Relaxed structures: AgInSn

One point defect at a time was put into AgInSn: In vacancy; Sn vacancy; In-on-Sn antisite. The perfect cell has 24 atoms. Its lattice was held, and the atoms relaxed.

AgInSn (P2/m), relaxed in r2SCAN:
{"group": "P2/m", "cell": {"a": 6.857, "b": 3.08, "c": 6.873, "beta": 106.48}, "sites": [["Ag", "2m", 0.0023, 0, 0.782], ["In", "2n", 0.3161, 0.5, 0.0948], ["Sn", "2n", 0.2723, 0.5, 0.58]]}

AgInSn (P2/m), relaxed in PBEsol:
{"group": "P2/m", "cell": {"a": 6.729, "b": 3.079, "c": 6.78, "beta": 106.0}, "sites": [["Ag", "2m", 0.0007, 0, 0.7763], ["In", "2n", 0.3107, 0.5, 0.0867], ["Sn", "2n", 0.277, 0.5, 0.577]]}

AgInSn (P2/m), relaxed in r2SCAN+rVV10:
{"group": "P2/m", "cell": {"a": 6.792, "b": 3.052, "c": 6.829, "beta": 105.98}, "sites": [["Ag", "2m", 0.0003, 0, 0.7791], ["In", "2n", 0.3146, 0.5, 0.0898], ["Sn", "2n", 0.2764, 0.5, 0.5786]]}

A neutral In vacancy in AgInSn (P2/m), 24-atom cell, relaxed in r2SCAN:
23
Lattice="4.9835 0 6.5327 -6.8562 6.1602 0.0801 -6.8562 -6.1602 0.0801" pbc="T T T"
In -4.866 -1.751 0.643
In -11.722 -1.329 0.723
In -4.87 1.54 0.7
Ag -0.39 0.055 1.403
Ag -7.246 -3.135 1.483
Ag -7.2 -0.022 1.561
Ag -7.2 3.102 1.561
Sn -2.632 -1.538 2.786
Sn -9.617 1.54 2.848
Sn -2.637 1.54 2.809
Sn -9.488 -1.542 2.867
Sn 0.854 1.54 3.701
Sn 0.756 -1.525 3.813
Sn -6.101 -1.555 3.893
Sn -6.152 1.54 3.989
Ag -1.492 -3.129 5.163
Ag -8.348 0.048 5.243
Ag -1.429 0.034 5.203
Ag -1.429 3.046 5.203
In -3.885 -4.62 6.036
In -3.838 -1.514 5.994
In -3.838 4.594 5.994
In -3.948 1.54 6.163

A neutral In vacancy in AgInSn (P2/m), 24-atom cell, relaxed in PBEsol:
23
Lattice="4.9135 0 6.4767 -6.7287 6.158 0.0556 -6.7287 -6.158 0.0556" pbc="T T T"
In -4.774 -1.796 0.591
In -11.503 -1.283 0.647
In -4.777 1.539 0.645
Ag -0.403 0.066 1.397
Ag -7.132 -3.145 1.453
Ag -7.055 -0.026 1.522
Ag -7.055 3.105 1.522
Sn -9.311 -1.546 2.84
Sn -2.582 -1.533 2.784
Sn -9.443 1.539 2.774
Sn -2.617 1.539 2.839
Sn 0.836 1.539 3.629
Sn 0.791 -1.523 3.737
Sn -5.937 -1.556 3.793
Sn -6.006 1.539 3.89
Ag -1.451 -3.136 5.073
Ag -1.37 0.022 5.134
Ag -8.18 0.057 5.129
Ag -1.37 3.057 5.134
In -3.802 -4.618 5.965
In -3.731 -1.517 5.96
In -3.731 4.596 5.96
In -3.859 1.539 6.099

A neutral In vacancy in AgInSn (P2/m), 24-atom cell, relaxed in r2SCAN+rVV10:
23
Lattice="4.963 0 6.5273 -6.7918 6.1042 0.0524 -6.7918 -6.1042 0.0524" pbc="T T T"
In -4.81 -1.741 0.598
In -11.602 -1.311 0.65
In -4.822 1.526 0.655
Ag -0.382 0.056 1.401
Ag -7.174 -3.108 1.453
Ag -7.126 -0.027 1.535
Ag -7.126 3.079 1.535
Sn -9.424 -1.529 2.844
Sn -2.632 -1.523 2.791
Sn -9.556 1.526 2.795
Sn -2.639 1.526 2.814
Sn 0.882 1.526 3.668
Sn -5.987 -1.541 3.828
Sn 0.805 -1.511 3.776
Sn -6.03 1.526 3.942
Ag -1.452 -3.101 5.119
Ag -8.244 0.049 5.171
Ag -1.396 0.027 5.168
Ag -1.396 3.025 5.168
In -3.83 -4.578 6.012
In -3.779 -1.503 5.98
In -3.779 4.555 5.98
In -3.901 1.526 6.161

A neutral Sn vacancy in AgInSn (P2/m), 24-atom cell, relaxed in r2SCAN:
23
Lattice="4.9835 0 6.5327 -6.8562 6.1602 0.0801 -6.8562 -6.1602 0.0801" pbc="T T T"
In -4.799 1.54 0.556
In -4.882 -1.539 0.665
In -4.882 4.619 0.665
In -4.955 -4.62 0.802
Ag -0.407 -0.031 1.48
Ag -7.264 -3.049 1.56
Ag -7.254 0.048 1.561
Ag -7.254 3.032 1.561
Sn -2.667 -1.543 2.782
Sn -2.546 1.54 2.81
Sn -9.523 -1.537 2.862
Sn -9.537 1.54 2.863
Sn 0.699 -1.426 3.806
Sn -6.157 -1.654 3.886
Sn -6.039 1.54 3.923
Ag -1.423 -3.108 5.159
Ag -8.28 0.027 5.239
Ag -1.468 0.009 5.159
Ag -1.468 3.071 5.159
In -3.87 -1.552 5.955
In -3.881 1.54 6.046
In -3.87 4.632 5.955
In -3.852 -4.62 6.07

A neutral Sn vacancy in AgInSn (P2/m), 24-atom cell, relaxed in PBEsol:
23
Lattice="4.9135 0 6.4767 -6.7287 6.158 0.0556 -6.7287 -6.158 0.0556" pbc="T T T"
In -4.735 1.539 0.502
In -4.811 -1.53 0.615
In -4.811 4.609 0.615
In -4.864 -4.618 0.714
Ag -0.42 -0.01 1.431
Ag -7.149 -3.069 1.487
Ag -7.124 0.037 1.592
Ag -7.124 3.042 1.592
Sn -9.373 -1.545 2.845
Sn -2.645 -1.534 2.789
Sn -2.511 1.539 2.771
Sn -9.41 1.539 2.856
Sn 0.754 -1.337 3.74
Sn -5.974 -1.742 3.795
Sn -5.848 1.539 3.81
Ag -1.329 -3.089 5.043
Ag -8.057 0.01 5.098
Ag -1.435 0.02 5.083
Ag -1.435 3.059 5.083
In -3.763 -4.618 5.899
In -3.758 -1.541 5.955
In -3.775 1.539 6.035
In -3.758 4.62 5.955

A neutral Sn vacancy in AgInSn (P2/m), 24-atom cell, relaxed in r2SCAN+rVV10:
23
Lattice="4.963 0 6.5273 -6.7918 6.1042 0.0524 -6.7918 -6.1042 0.0524" pbc="T T T"
In -4.766 1.526 0.51
In -4.844 -1.519 0.622
In -4.844 4.571 0.622
In -4.894 -4.578 0.734
Ag -7.197 -3.039 1.528
Ag -0.406 -0.014 1.475
Ag -7.191 0.041 1.568
Ag -7.191 3.011 1.568
Sn -9.475 -1.527 2.834
Sn -2.683 -1.525 2.782
Sn -2.551 1.526 2.783
Sn -9.498 1.526 2.857
Sn -6.019 -1.677 3.832
Sn 0.773 -1.375 3.779
Sn -5.912 1.526 3.856
Ag -1.364 -3.066 5.105
Ag -1.432 0.011 5.109
Ag -1.432 3.041 5.109
Ag -8.155 0.014 5.158
In -3.796 -4.578 5.984
In -3.799 -1.535 5.974
In -3.813 1.526 6.045
In -3.799 4.587 5.974

A neutral In-on-Sn antisite in AgInSn (P2/m), 24-atom cell, relaxed in r2SCAN:
24
Lattice="4.9835 0 6.5327 -6.8562 6.1602 0.0801 -6.8562 -6.1602 0.0801" pbc="T T T"
In -4.868 1.54 0.647
In -4.881 -4.62 0.677
In -4.874 -1.537 0.669
In -4.874 4.617 0.669
Ag -0.416 0.004 1.449
Ag -7.272 -3.084 1.529
Ag -7.276 -0.003 1.555
Ag -7.276 3.083 1.555
Sn -2.676 -1.536 2.801
Sn -2.649 1.54 2.785
Sn -9.532 -1.544 2.881
Sn -9.54 1.54 2.885
Sn 0.786 -1.522 3.821
In 0.796 1.54 3.793
Sn -6.07 -1.558 3.901
Sn -6.032 1.54 3.897
Ag -1.437 -3.079 5.156
Ag -8.293 -0.002 5.236
Ag -1.464 0.006 5.163
Ag -1.464 3.075 5.163
In -3.859 -4.62 5.982
In -3.858 -1.543 6.025
In -3.858 4.623 6.025
In -3.86 1.54 6.052

A neutral In-on-Sn antisite in AgInSn (P2/m), 24-atom cell, relaxed in PBEsol:
24
Lattice="4.9135 0 6.4767 -6.7287 6.158 0.0556 -6.7287 -6.158 0.0556" pbc="T T T"
In -4.802 -4.618 0.621
In -4.795 -1.537 0.607
In -4.795 1.539 0.582
In -4.795 4.616 0.607
Ag -7.137 -3.085 1.508
Ag -7.138 -0.002 1.533
Ag -0.409 0.006 1.453
Ag -7.138 3.081 1.533
Sn -9.363 -1.544 2.842
Sn -2.634 -1.535 2.786
Sn -9.37 1.539 2.849
Sn -2.616 1.539 2.767
In 0.808 1.539 3.736
Sn -5.918 -1.562 3.81
Sn 0.81 -1.517 3.754
Sn -5.891 1.539 3.809
Ag -1.389 -3.077 5.07
Ag -8.118 -0.002 5.126
Ag -1.416 0.002 5.075
Ag -1.416 3.077 5.075
In -3.756 -4.618 5.941
In -3.749 -1.541 5.984
In -3.751 1.539 6.002
In -3.749 4.62 5.984

A neutral In-on-Sn antisite in AgInSn (P2/m), 24-atom cell, relaxed in r2SCAN+rVV10:
24
Lattice="4.963 0 6.5273 -6.7918 6.1042 0.0524 -6.7918 -6.1042 0.0524" pbc="T T T"
In -4.84 -4.578 0.619
In -4.832 -1.522 0.615
In -4.826 1.526 0.59
In -4.832 4.574 0.615
Ag -7.195 -3.056 1.519
Ag -7.199 0.001 1.546
Ag -0.403 0.004 1.466
Ag -7.199 3.051 1.546
Sn -9.473 -1.528 2.843
Sn -2.681 -1.524 2.79
Sn -9.485 1.526 2.847
Sn -2.652 1.526 2.774
Sn 0.835 -1.506 3.8
Sn -5.916 1.526 3.848
In 0.84 1.526 3.772
Sn -5.957 -1.546 3.852
Ag -1.406 -3.05 5.105
Ag -1.431 0.006 5.111
Ag -1.431 3.046 5.111
Ag -8.198 -0.002 5.157
In -3.794 -4.578 5.976
In -3.79 -1.527 6.022
In -3.793 1.526 6.044
In -3.79 4.579 6.022
